Tetragonal Zr4CrZn3 from first principles

The starting structure is a calculated one from the Alexandria database (agm005991620).

Method
PBEsol: plane-wave DFT, gave the structure
HSE06: hybrid DFT, at the PBEsol geometry
MACE-MPA-0: machine-learned potential, relaxed for itself

Computing times, on virtual CPUs of a shared Intel Xeon server
Method | k-points | One run
PBEsol | 11×11×3 | 59 s on 1 CPU
r2SCAN | 11×11×3 | 82 s on 1 CPU
HSE06 | 10×10×3 | 1.7 min on 6 CPUs
HISS | 10×10×3 | 90 s on 6 CPUs
MACE-MPA-0 | n/a | under 1 s on 1 CPU
PBEsol+DMFT (w2dynamics) | 10×10×4 | not given
One run is the wall time to compute the 8-atom cell from scratch, at fixed geometry with those k-points, plus any analysis of its bands, orbitals and charges, which differs between methods. DMFT's k-points and times are for primitive cells, which can have fewer atoms, and one run covers its bands and all the iterations of its loop.

The properties listed below are for a state with no moment on Cr. HSE06 tends to make a metal's bands too wide and its moments too large, so a GGA is often nearer to measurement. The density of states is a broadened average over interpolated bands, and can be 20% or more from the value at the Fermi level itself.

Structure
data_Zr4CrZn3
_symmetry_space_group_name_H-M 'P4/mmm'
_symmetry_Int_Tables_number 123
_cell_length_a 3.271
_cell_length_b 3.271
_cell_length_c 13.083
_cell_angle_alpha 90
_cell_angle_beta 90
_cell_angle_gamma 90
loop_
_atom_site_label
_atom_site_fract_x
_atom_site_fract_y
_atom_site_fract_z
Cr1 0.5 0.5 0
Zn1 0.5 0.5 0.5
Zn2 0.5 0.5 0.2453
Zr1 0 0 0.1154
Zr2 0 0 0.372

Stability
At 0 K, PBEsol finds no imaginary vibration at the zone centre.

Properties
Property | Method and value
Formation energy (eV/atom) | PBEsol gives −0.178, MACE-MPA-0 gives −0.165
Volume per atom (Å³) | PBEsol gives 17.50, MACE-MPA-0 gives 18.25
Bulk modulus (GPa) | PBEsol gives 122, MACE-MPA-0 gives 102
Density of states at E_F (states/eV per atom) | PBEsol gives 0.76, HSE06 gives 0.57
Shear modulus (GPa) | PBEsol gives 44, MACE-MPA-0 gives 43
Debye temperature from elasticity (K) | PBEsol gives 315, MACE-MPA-0 gives 314

It has no band gap in PBEsol, and the states at the Fermi level are mainly Zr d and Cr d. It has none in HSE06 or HISS either. Dynamical mean-field theory (PBEsol+DMFT in w2dynamics; U = 4.5 eV and J = 0.7 eV on Cr d) describes the paramagnet at 600 K. Such results depend on U and J. The paramagnet is a Fermi liquid. It has a mass enhancement of 1.3 and unscreened d moments of up to 0.7 μB.